Tetragonal CaY2Pt2Au from first principles

CaY2Pt2Au was built from CaY2Au3 (P4/mmm) by replacing 66.7% of the Au by Pt in an ordered pattern.

Our DFT code relaxed the cell in r2SCAN, with our DFT code's soft PAW datasets, plane waves to 500 eV, Gaussian smearing of 0.1 eV. A copy was also relaxed with the hybrid HSE06 (our DFT code) and PBEsol (our DFT code).

Computing times, on virtual CPUs of a shared AMD EPYC server
Method | k-points | One run
r2SCAN (our DFT code) | 6×6×6 | 1.8 min on 1 CPU
PBEsol (our DFT code) | 6×6×6 | 66 s on 1 CPU
MS-B86bl (VASP) | 6×6×6 | not given
revTPSS (VASP) | 6×6×6 | not given
HSE06 (our DFT code) | 6×6×6 | 62 s on 12 CPUs
One run is the wall time to compute the 12-atom cell from scratch, at fixed geometry with those k-points, plus any analysis of its bands, orbitals and charges, which differs between methods.

HSE06 tends to make a metal's bands too wide and its moments too large, so a GGA is often nearer to measurement. The density of states is a broadened average over interpolated bands, and can be 20% or more from the value at the Fermi level itself.

data_CaY2Pt2Au
_symmetry_space_group_name_H-M 'I4mm'
_symmetry_Int_Tables_number 107
_cell_length_a 4.962
_cell_length_b 4.962
_cell_length_c 21.332
_cell_angle_alpha 90
_cell_angle_beta 90
_cell_angle_gamma 90
loop_
_atom_site_label
_atom_site_fract_x
_atom_site_fract_y
_atom_site_fract_z
Ca1 0 0.5 0.0019
Y1 0 0.5 0.1638
Y2 0 0.5 0.3333
Au1 0 0 0.2476
Pt1 0 0 0.7511
Pt2 0 0 0.0911
Pt3 0 0 0.5917
Pt4 0 0 0.4048
Au2 0 0 0.9156

At 0 K, r2SCAN finds no imaginary vibration at the zone centre. Its r2SCAN energy of mixing from CaY2Au3 and CaY2Pt3 in the P4/mmm structure is +4 meV/atom.

Formation energy (eV/atom): r2SCAN gives −1.101, HSE06 gives −1.090, PBEsol gives −0.990
Volume per atom (Å³): r2SCAN gives 21.88, HSE06 gives 22.11, PBEsol gives 21.28
Bulk modulus (GPa): HSE06 gives 80, PBEsol gives 88
Density of states within 0.4 eV of E_F (states/eV per atom): r2SCAN gives 0.53, HSE06 gives 0.48, PBEsol gives 0.55
Shear modulus (GPa): HSE06 gives 34, PBEsol gives 36
Debye temperature from elasticity (K): HSE06 gives 217, PBEsol gives 223

It has no band gap in r2SCAN. It has none in HSE06 either.